Relaxed structures: FeNbO4

Biaxial strain was applied to FeNbO4 in the (001) plane. Positive strain is tensile. The atoms and the rest of the lattice relaxed, so that the only stress is the imposed one.

FeNbO4 (P2/c), -2% biaxial strain in the (001) plane, spin-polarized, relaxed in r2SCAN (VASP):
{"group": "P2/c", "cell": {"a": 4.566, "b": 5.517, "c": 5.069, "beta": 90.65}, "sites": [["Fe", "2f", 0.5, 0.3327, 0.75], ["Nb", "2e", 0, 0.182, 0.25], ["O", "4g", 0.2279, 0.1139, 0.5762], ["O", "4g", 0.2687, 0.3856, 0.0806]]}

FeNbO4 (P2/c), -2% biaxial strain in the (001) plane, spin-polarized, relaxed in PBEsol (VASP):
{"group": "P2/c", "cell": {"a": 4.556, "b": 5.507, "c": 5.054, "beta": 90.62}, "sites": [["Fe", "2f", 0.5, 0.3319, 0.75], ["Nb", "2e", 0, 0.181, 0.25], ["O", "4g", 0.2283, 0.114, 0.5773], ["O", "4g", 0.269, 0.3851, 0.0802]]}

FeNbO4 (P2/c), -1% biaxial strain in the (001) plane, spin-polarized, relaxed in r2SCAN (VASP):
{"group": "P2/c", "cell": {"a": 4.613, "b": 5.574, "c": 5.024, "beta": 90.66}, "sites": [["Fe", "2f", 0.5, 0.3309, 0.75], ["Nb", "2e", 0, 0.1838, 0.25], ["O", "4g", 0.2269, 0.1136, 0.577], ["O", "4g", 0.2688, 0.3852, 0.0812]]}

FeNbO4 (P2/c), -1% biaxial strain in the (001) plane, spin-polarized, relaxed in PBEsol (VASP):
{"group": "P2/c", "cell": {"a": 4.603, "b": 5.563, "c": 5.007, "beta": 90.62}, "sites": [["Fe", "2f", 0.5, 0.3297, 0.75], ["Nb", "2e", 0, 0.183, 0.25], ["O", "4g", 0.2271, 0.1135, 0.5782], ["O", "4g", 0.2691, 0.3847, 0.0808]]}

FeNbO4 (P2/c), +1% biaxial strain in the (001) plane, spin-polarized, relaxed in r2SCAN (VASP):
{"group": "P2/c", "cell": {"a": 4.706, "b": 5.686, "c": 4.937, "beta": 90.62}, "sites": [["Fe", "2f", 0.5, 0.3262, 0.75], ["Nb", "2e", 0, 0.1875, 0.25], ["O", "4g", 0.2249, 0.1132, 0.578], ["O", "4g", 0.2686, 0.3841, 0.0819]]}

FeNbO4 (P2/c), +1% biaxial strain in the (001) plane, spin-polarized, relaxed in PBEsol (VASP):
{"group": "P2/c", "cell": {"a": 4.696, "b": 5.676, "c": 4.917, "beta": 90.56}, "sites": [["Fe", "2f", 0.5, 0.3248, 0.75], ["Nb", "2e", 0, 0.1866, 0.25], ["O", "4g", 0.2252, 0.1128, 0.5795], ["O", "4g", 0.2689, 0.3834, 0.0815]]}

FeNbO4 (P2/c), +2% biaxial strain in the (001) plane, spin-polarized, relaxed in r2SCAN (VASP):
{"group": "P2/c", "cell": {"a": 4.753, "b": 5.742, "c": 4.896, "beta": 90.56}, "sites": [["Fe", "2f", 0.5, 0.3235, 0.75], ["Nb", "2e", 0, 0.1892, 0.25], ["O", "4g", 0.2241, 0.1131, 0.5783], ["O", "4g", 0.2683, 0.3832, 0.0819]]}

FeNbO4 (P2/c), +2% biaxial strain in the (001) plane, spin-polarized, relaxed in PBEsol (VASP):
{"group": "P2/c", "cell": {"a": 4.742, "b": 5.732, "c": 4.873, "beta": 90.49}, "sites": [["Fe", "2f", 0.5, 0.3219, 0.75], ["Nb", "2e", 0, 0.1882, 0.25], ["O", "4g", 0.2243, 0.1126, 0.5799], ["O", "4g", 0.2686, 0.3825, 0.0815]]}

FeNbO4 (P2/c), +2% biaxial strain in the (001) plane, other dimensions held, spin-polarized, relaxed in r2SCAN (VASP):
{"group": "P2/c", "cell": {"a": 4.753, "b": 5.742, "c": 4.979, "beta": 90.67}, "sites": [["Fe", "2f", 0.5, 0.3259, 0.75], ["Nb", "2e", 0, 0.187, 0.25], ["O", "4g", 0.2229, 0.1152, 0.5778], ["O", "4g", 0.2687, 0.381, 0.0832]]}

FeNbO4 (P2/c), +2% biaxial strain in the (001) plane, other dimensions held, spin-polarized, relaxed in PBEsol (VASP):
{"group": "P2/c", "cell": {"a": 4.742, "b": 5.732, "c": 4.962, "beta": 90.6}, "sites": [["Fe", "2f", 0.5, 0.3244, 0.75], ["Nb", "2e", 0, 0.1858, 0.25], ["O", "4g", 0.2229, 0.1149, 0.5793], ["O", "4g", 0.269, 0.3798, 0.0827]]}
